Relaxed structures: SrRuO3

A uniaxial stress strained SrRuO3 along [110]. Positive strain is tensile. Indices refer to the conventional cell of the ordered crystal (I4/mcm). The atoms and the rest of the lattice relaxed, so that the only stress is the imposed one.

SrRuO3 (I4/mcm), +1% uniaxial strain along [110], spin-polarized, relaxed in PBE (VASP):
{"group": "Fmmm", "cell": {"a": 7.851, "b": 7.941, "c": 8.017}, "sites": [["O", "8f", 0.25, 0.25, 0.25], ["O", "8g", 0.2045, 0, 0.5], ["O", "8h", 0, 0.2041, 0], ["Ru", "8e", 0.25, 0.25, 0], ["Sr", "8i", 0, 0, 0.2497]]}

SrRuO3 (I4/mcm), +2% uniaxial strain along [110], spin-polarized, relaxed in PBE (VASP):
{"group": "Fmmm", "cell": {"a": 7.839, "b": 7.991, "c": 8.02}, "sites": [["O", "8f", 0.25, 0.25, 0.25], ["O", "8g", 0.2057, 0, 0], ["O", "8i", 0, 0, 0.2951], ["Ru", "8d", 0.25, 0, 0.25], ["Sr", "8h", 0, 0.2494, 0.5]]}

SrRuO3 (I4/mcm), +3% uniaxial strain along [110], spin-polarized, relaxed in PBE (VASP):
{"group": "Fmmm", "cell": {"a": 7.825, "b": 7.965, "c": 8.098}, "sites": [["O", "8f", 0.25, 0.25, 0.25], ["O", "8g", 0.2066, 0, 0], ["O", "8i", 0, 0, 0.2944], ["Ru", "8d", 0.25, 0, 0.25], ["Sr", "8h", 0, 0.2491, 0.5]]}

SrRuO3 (I4/mcm), +3% uniaxial strain along [110], other dimensions held, spin-polarized, relaxed in PBE (VASP):
{"group": "Fmmm", "cell": {"a": 7.862, "b": 8.045, "c": 8.098}, "sites": [["O", "8f", 0.25, 0.25, 0.25], ["O", "8g", 0.2062, 0, 0], ["O", "8i", 0, 0, 0.2946], ["Ru", "8d", 0.25, 0, 0.25], ["Sr", "8h", 0, 0.2492, 0.5]]}
